Relaxed structures: Ca2AlBiO6

In Ca2AlBiO6, one Bi atom in 4 was replaced by Mo, Sn or Sb. All runs used one cell of 40 atoms, in which the atoms and the lattice relaxed.

Ca2AlBiO6 (P21/c), relaxed in r2SCAN:
{"group": "P2_1/c", "cell": {"a": 5.437, "b": 5.564, "c": 9.444, "beta": 124.83}, "sites": [["Al", "2d", 0.5, 0, 0.5], ["Bi", "2a", 0, 0, 0], ["Ca", "4e", 0.2638, 0.0505, 0.7509], ["O", "4e", 0.168, 0.0305, 0.2617], ["O", "4e", 0.2613, 0.6941, 0.0479], ["O", "4e", 0.3598, 0.2152, 0.0501]]}

Mo substituting for Bi in Ca2AlBiO6 (P21/c), 1 in 4, spin-polarized, relaxed in r2SCAN:
{"group": "P-1", "cell": {"a": 7.763, "b": 7.77, "c": 9.416, "alpha": 113.59, "beta": 113.48, "gamma": 91.29}, "sites": [["Al", "1b", 0, 0, 0.5], ["Al", "1h", 0.5, 0.5, 0.5], ["Al", "2i", 0.2496, 0.7468, 0.002], ["Bi", "1g", 0, 0.5, 0.5], ["Bi", "2i", 0.2499, 0.2528, 0.0022], ["Ca", "2i", 0.1413, 0.0903, 0.2478], ["Ca", "2i", 0.1604, 0.6152, 0.2601], ["Ca", "2i", 0.3477, 0.898, 0.7518], ["Ca", "2i", 0.3521, 0.4019, 0.7436], ["Mo", "1f", 0.5, 0, 0.5], ["O", "2i", 0.021, 0.2026, 0.45], ["O", "2i", 0.0394, 0.737, 0.0602], ["O", "2i", 0.1043, 0.5677, 0.7741], ["O", "2i", 0.1767, 0.1546, 0.7394], ["O", "2i", 0.1825, 0.9665, 0.9599], ["O", "2i", 0.239, 0.9405, 0.4652], ["O", "2i", 0.3047, 0.5764, 0.5587], ["O", "2i", 0.3119, 0.3526, 0.2637], ["O", "2i", 0.3276, 0.5428, 0.0636], ["O", "2i", 0.4047, 0.9237, 0.2554], ["O", "2i", 0.4701, 0.7791, 0.9608], ["O", "2i", 0.4779, 0.2601, 0.5376]]}

Mo substituting for Bi in Ca2AlBiO6 (P21/c), 1 in 4, spin-polarized, relaxed in PBEsol (doubtful):
{"group": "P-1", "cell": {"a": 7.747, "b": 7.759, "c": 9.408, "alpha": 113.4, "beta": 113.53, "gamma": 91.45}, "sites": [["Al", "1b", 0, 0, 0.5], ["Al", "1h", 0.5, 0.5, 0.5], ["Al", "2i", 0.2488, 0.747, 0.9995], ["Bi", "1g", 0, 0.5, 0.5], ["Bi", "2i", 0.2501, 0.2525, 0.0019], ["Ca", "2i", 0.1428, 0.0881, 0.2467], ["Ca", "2i", 0.1647, 0.6156, 0.2587], ["Ca", "2i", 0.3478, 0.8999, 0.753], ["Ca", "2i", 0.3534, 0.4006, 0.7444], ["Mo", "1f", 0.5, 0, 0.5], ["O", "2i", 0.0206, 0.2093, 0.4486], ["O", "2i", 0.0427, 0.7337, 0.0591], ["O", "2i", 0.0988, 0.561, 0.7651], ["O", "2i", 0.1772, 0.1498, 0.734], ["O", "2i", 0.1779, 0.9619, 0.9565], ["O", "2i", 0.2361, 0.9409, 0.4616], ["O", "2i", 0.2981, 0.5759, 0.5599], ["O", "2i", 0.3143, 0.3533, 0.2685], ["O", "2i", 0.3292, 0.5463, 0.062], ["O", "2i", 0.4073, 0.9273, 0.2573], ["O", "2i", 0.4652, 0.7812, 0.9583], ["O", "2i", 0.4813, 0.2628, 0.5404]]}

Sn substituting for Bi in Ca2AlBiO6 (P21/c), 1 in 4, spin-polarized, relaxed in r2SCAN:
{"group": "P-1", "cell": {"a": 7.757, "b": 7.764, "c": 9.423, "alpha": 113.56, "beta": 113.55, "gamma": 91.26}, "sites": [["Al", "1b", 0, 0, 0.5], ["Al", "1h", 0.5, 0.5, 0.5], ["Al", "2i", 0.2481, 0.75, 0.9988], ["Bi", "1g", 0, 0.5, 0.5], ["Bi", "2i", 0.2488, 0.2494, 0.9984], ["Ca", "2i", 0.0999, 0.1435, 0.2559], ["Ca", "2i", 0.1155, 0.6608, 0.257], ["Ca", "2i", 0.3963, 0.8467, 0.7459], ["Ca", "2i", 0.4108, 0.3544, 0.7486], ["O", "2i", 0.0385, 0.8242, 0.0522], ["O", "2i", 0.0653, 0.5994, 0.7618], ["O", "2i", 0.0715, 0.7876, 0.5516], ["O", "2i", 0.1488, 0.1817, 0.737], ["O", "2i", 0.2226, 0.0211, 0.4611], ["O", "2i", 0.2275, 0.5331, 0.0482], ["O", "2i", 0.2732, 0.9664, 0.9508], ["O", "2i", 0.2837, 0.4787, 0.5486], ["O", "2i", 0.3485, 0.3211, 0.2606], ["O", "2i", 0.4192, 0.8995, 0.2393], ["O", "2i", 0.4366, 0.7183, 0.4576], ["O", "2i", 0.4634, 0.6785, 0.9533], ["Sn", "1f", 0.5, 0, 0.5]]}

Sn substituting for Bi in Ca2AlBiO6 (P21/c), 1 in 4, spin-polarized, relaxed in PBEsol:
{"group": "P-1", "cell": {"a": 7.753, "b": 7.76, "c": 9.411, "alpha": 113.48, "beta": 113.49, "gamma": 91.38}, "sites": [["Al", "1b", 0, 0, 0.5], ["Al", "1h", 0.5, 0.5, 0.5], ["Al", "2i", 0.2488, 0.7504, 0.9995], ["Bi", "1g", 0, 0.5, 0.5], ["Bi", "2i", 0.2493, 0.2498, 0.9988], ["Ca", "2i", 0.0984, 0.1434, 0.2558], ["Ca", "2i", 0.1153, 0.6635, 0.2575], ["Ca", "2i", 0.3969, 0.8458, 0.7461], ["Ca", "2i", 0.4121, 0.353, 0.7483], ["O", "2i", 0.0401, 0.826, 0.0545], ["O", "2i", 0.0619, 0.5993, 0.7624], ["O", "2i", 0.0742, 0.7894, 0.5536], ["O", "2i", 0.1498, 0.1851, 0.7368], ["O", "2i", 0.2207, 0.0208, 0.4583], ["O", "2i", 0.2281, 0.5351, 0.051], ["O", "2i", 0.2736, 0.9652, 0.9491], ["O", "2i", 0.2849, 0.4779, 0.5503], ["O", "2i", 0.3484, 0.3178, 0.2615], ["O", "2i", 0.4231, 0.8997, 0.2392], ["O", "2i", 0.4344, 0.7165, 0.4556], ["O", "2i", 0.4608, 0.6752, 0.9493], ["Sn", "1f", 0.5, 0, 0.5]]}

Sb substituting for Bi in Ca2AlBiO6 (P21/c), 1 in 4, relaxed in r2SCAN:
{"group": "P-1", "cell": {"a": 7.739, "b": 7.743, "c": 9.405, "alpha": 113.59, "beta": 113.62, "gamma": 91.15}, "sites": [["Al", "1b", 0, 0, 0.5], ["Al", "1h", 0.5, 0.5, 0.5], ["Al", "2i", 0.2511, 0.7497, 0.0018], ["Bi", "1g", 0, 0.5, 0.5], ["Bi", "2i", 0.2495, 0.2505, 0.0009], ["Ca", "2i", 0.1453, 0.0922, 0.2507], ["Ca", "2i", 0.1599, 0.6135, 0.2555], ["Ca", "2i", 0.3471, 0.8958, 0.7484], ["Ca", "2i", 0.357, 0.4005, 0.7471], ["O", "2i", 0.0183, 0.2146, 0.4511], ["O", "2i", 0.0352, 0.7287, 0.0496], ["O", "2i", 0.0989, 0.5674, 0.7617], ["O", "2i", 0.1748, 0.1513, 0.7377], ["O", "2i", 0.1788, 0.964, 0.9548], ["O", "2i", 0.2267, 0.937, 0.4581], ["O", "2i", 0.2898, 0.5694, 0.5527], ["O", "2i", 0.3193, 0.3521, 0.2635], ["O", "2i", 0.3235, 0.5373, 0.0509], ["O", "2i", 0.404, 0.9263, 0.2483], ["O", "2i", 0.4681, 0.7768, 0.9564], ["O", "2i", 0.4797, 0.2712, 0.5419], ["Sb", "1f", 0.5, 0, 0.5]]}

Sb substituting for Bi in Ca2AlBiO6 (P21/c), 1 in 4, relaxed in PBEsol:
{"group": "P-1", "cell": {"a": 7.738, "b": 7.741, "c": 9.395, "alpha": 113.52, "beta": 113.57, "gamma": 91.29}, "sites": [["Al", "1b", 0, 0, 0.5], ["Al", "1h", 0.5, 0.5, 0.5], ["Al", "2i", 0.251, 0.7498, 0.0017], ["Bi", "1g", 0, 0.5, 0.5], ["Bi", "2i", 0.2496, 0.2505, 0.0009], ["Ca", "2i", 0.146, 0.0905, 0.2505], ["Ca", "2i", 0.1616, 0.613, 0.2556], ["Ca", "2i", 0.3453, 0.8965, 0.7484], ["Ca", "2i", 0.3564, 0.4024, 0.7471], ["O", "2i", 0.0188, 0.2132, 0.4489], ["O", "2i", 0.0367, 0.7287, 0.0519], ["O", "2i", 0.0986, 0.5636, 0.7622], ["O", "2i", 0.176, 0.9621, 0.9523], ["O", "2i", 0.1786, 0.1517, 0.7373], ["O", "2i", 0.2248, 0.9342, 0.4559], ["O", "2i", 0.2918, 0.5722, 0.5554], ["O", "2i", 0.3156, 0.3517, 0.2641], ["O", "2i", 0.326, 0.5393, 0.0535], ["O", "2i", 0.4045, 0.9295, 0.2477], ["O", "2i", 0.4666, 0.7773, 0.9542], ["O", "2i", 0.4791, 0.2727, 0.544], ["Sb", "1f", 0.5, 0, 0.5]]}
